Relaxed structures: Sc2YN3

In Sc2YN3, every Sc atom was replaced by Al, Ga or Lu. Each began in the structure of Sc2YN3, and the atoms and the lattice relaxed within its symmetry.

Al2YN3 (Immm), unstable to distortion according to a learned potential, relaxed in PBE:
{"group": "Immm", "cell": {"a": 3.045, "b": 4.621, "c": 9.215}, "sites": [["Al", "4i", 0, 0, 0.1694], ["N", "2b", 0, 0.5, 0.5], ["N", "4j", 0, 0.5, 0.1903], ["Y", "2c", 0, 0, 0.5]]}

Ga2YN3 (Immm), held on the lattice of Sc2YN3, relaxed in PBE:
{"group": "Immm", "cell": {"a": 3.28, "b": 4.675, "c": 9.867}, "sites": [["Ga", "4i", 0, 0, 0.1743], ["N", "2b", 0, 0.5, 0.5], ["N", "4j", 0, 0.5, 0.1847], ["Y", "2c", 0, 0, 0.5]]}
